Monoclinic Ge4AsS2Cl from first principles

Ge4AsS2Cl was derived from Sn4AsS2Cl (Pm; itself made from Ge2SSe by substitution) by replacing Sn by Ge.

Method
Quantum ESPRESSO relaxed the cell in rev-vdW-DF2, with GBRV 1.5 ultrasoft PBE pseudopotentials, cutoffs of 60 Ry for the orbitals and 480 Ry for the density, and Gaussian smearing of 0.1 eV. That geometry also served for r2SCAN (GPAW). A copy was also relaxed with LDA (VASP).

Computing times, on virtual CPUs of a shared server
Method | k-points | One run
rev-vdW-DF2 (Quantum ESPRESSO) | 8×9×3 | 5.2 min on 8 CPUs
LDA (VASP) | 8×9×3 | not given
r2SCAN (GPAW) | 8×9×3 | not given
One run is the wall time to compute the 8-atom cell from scratch, at fixed geometry with those k-points, plus any analysis of its bands, orbitals and charges, which differs between methods.

The formation energy's elemental references include the S8 molecule.

Properties
Property | Method and value
Band gap (eV) | rev-vdW-DF2 gives 0.12, r2SCAN gives 0.24, LDA gives 0.21
Formation energy (eV/atom) | rev-vdW-DF2 gives −0.296, LDA gives −0.283
Volume per atom (Å³) | rev-vdW-DF2 gives 22.22, LDA gives 20.40

Structure
The crystal is monoclinic (Pm). Its primitive cell in fractional coordinates:
a, b, c = 4.468, 3.783, 10.516 Å; α, β, γ = 90°, 89.16°, 90°
S 0.2526 0 0.8414
S 0.7656 0 0.3442
Cl 0.2018 0.5 0.1366
As 0.7751 0.5 0.6356
Ge 0.1437 0 0.6168
Ge 0.8101 0 0.1234
Ge 0.4463 0.5 0.4346
Ge 0.6048 0.5 0.8674